Relaxed structures: NbCrSi

A uniaxial stress strained NbCrSi along [11-20]. Positive strain is tensile. Indices refer to the conventional cell of the ordered crystal (P-62m). The atoms and the rest of the lattice relaxed, so that the only stress is the imposed one.

NbCrSi (P-62m), relaxed in TPSS (VASP):
{"group": "P-62m", "cell": {"a": 6.609, "c": 3.286}, "sites": [["Cr", "3f", 0, 0.2544, 0], ["Nb", "3g", 0, 0.5958, 0.5], ["Si", "1b", 0, 0, 0.5], ["Si", "2c", "1/3", "2/3", 0]]}

NbCrSi (P-62m), -0.8% uniaxial strain along [11-20], relaxed in PBE (GPAW):
{"group": "Amm2", "cell": {"a": 3.327, "b": 11.518, "c": 6.588}, "sites": [["Cr", "2a", 0, 0, 0.2543], ["Cr", "4d", 0, 0.1268, 0.8738], ["Nb", "2b", 0.5, 0, 0.594], ["Nb", "4e", 0.5, 0.2027, 0.2019], ["Si", "2b", 0.5, 0, 0.0002], ["Si", "4d", 0, 0.1666, 0.5001]]}

NbCrSi (P-62m), -0.8% uniaxial strain along [11-20], relaxed in PBEsol (VASP):
{"group": "Amm2", "cell": {"a": 3.29, "b": 11.418, "c": 6.53}, "sites": [["Cr", "2a", 0, 0, 0.2543], ["Cr", "4d", 0, 0.1268, 0.8737], ["Nb", "2b", 0.5, 0, 0.5942], ["Nb", "4e", 0.5, 0.2026, 0.2018], ["Si", "2b", 0.5, 0, 0.0002], ["Si", "4d", 0, 0.1666, 0.5001]]}

NbCrSi (P-62m), +0.8% uniaxial strain along [11-20], relaxed in PBE (GPAW):
{"group": "Amm2", "cell": {"a": 3.304, "b": 11.486, "c": 6.694}, "sites": [["Cr", "2a", 0, 0, 0.7462], ["Cr", "4d", 0, 0.1272, 0.1278], ["Nb", "2b", 0.5, 0, 0.4033], ["Nb", "4e", 0.5, 0.202, 0.7973], ["Si", "2b", 0.5, 0, 0.0001], ["Si", "4d", 0, 0.1668, 0.5001]]}

NbCrSi (P-62m), +0.8% uniaxial strain along [11-20], relaxed in PBEsol (VASP):
{"group": "Amm2", "cell": {"a": 3.267, "b": 11.385, "c": 6.636}, "sites": [["Cr", "2a", 0, 0, 0.7461], ["Cr", "4d", 0, 0.1272, 0.1278], ["Nb", "2b", 0.5, 0, 0.4031], ["Nb", "4e", 0.5, 0.2019, 0.7974], ["Si", "2b", 0.5, 0, 0.0002], ["Si", "4d", 0, 0.1668, 0.5001]]}

NbCrSi (P-62m), +1.6% uniaxial strain along [11-20], relaxed in PBE (GPAW):
{"group": "Amm2", "cell": {"a": 3.293, "b": 11.469, "c": 6.747}, "sites": [["Cr", "2a", 0, 0, 0.7464], ["Cr", "4d", 0, 0.1274, 0.1285], ["Nb", "2b", 0.5, 0, 0.4019], ["Nb", "4e", 0.5, 0.2016, 0.797], ["Si", "2b", 0.5, 0, 0.0003], ["Si", "4d", 0, 0.1669, 0.5002]]}

NbCrSi (P-62m), +1.6% uniaxial strain along [11-20], relaxed in PBEsol (VASP):
{"group": "Amm2", "cell": {"a": 3.256, "b": 11.368, "c": 6.688}, "sites": [["Cr", "2a", 0, 0, 0.7464], ["Cr", "4d", 0, 0.1274, 0.1285], ["Nb", "2b", 0.5, 0, 0.4017], ["Nb", "4e", 0.5, 0.2015, 0.7971], ["Si", "2b", 0.5, 0, 0.0003], ["Si", "4d", 0, 0.1669, 0.5002]]}

NbCrSi (P-62m), +1.6% uniaxial strain along [11-20], relaxed in TPSS (VASP):
{"group": "Amm2", "cell": {"a": 3.264, "b": 11.415, "c": 6.715}, "sites": [["Cr", "2a", 0, 0, 0.746], ["Cr", "4d", 0, 0.1276, 0.1286], ["Nb", "2b", 0.5, 0, 0.4016], ["Nb", "4e", 0.5, 0.2014, 0.7972], ["Si", "2b", 0.5, 0, 0.0004], ["Si", "4d", 0, 0.1669, 0.5002]]}

NbCrSi (P-62m), +1.6% uniaxial strain along [11-20], other dimensions held, relaxed in PBE (GPAW):
{"group": "Amm2", "cell": {"a": 3.315, "b": 11.502, "c": 6.747}, "sites": [["Cr", "2a", 0, 0, 0.7466], ["Cr", "4d", 0, 0.1272, 0.1282], ["Nb", "2b", 0.5, 0, 0.4026], ["Nb", "4e", 0.5, 0.2019, 0.7969], ["Si", "2b", 0.5, 0, 0.0002], ["Si", "4d", 0, 0.1668, 0.5002]]}

NbCrSi (P-62m), +1.6% uniaxial strain along [11-20], other dimensions held, relaxed in PBEsol (VASP):
{"group": "Amm2", "cell": {"a": 3.278, "b": 11.402, "c": 6.688}, "sites": [["Cr", "2a", 0, 0, 0.7466], ["Cr", "4d", 0, 0.1272, 0.1281], ["Nb", "2b", 0.5, 0, 0.4024], ["Nb", "4e", 0.5, 0.2018, 0.7971], ["Si", "2b", 0.5, 0, 0.0003], ["Si", "4d", 0, 0.1668, 0.5002]]}
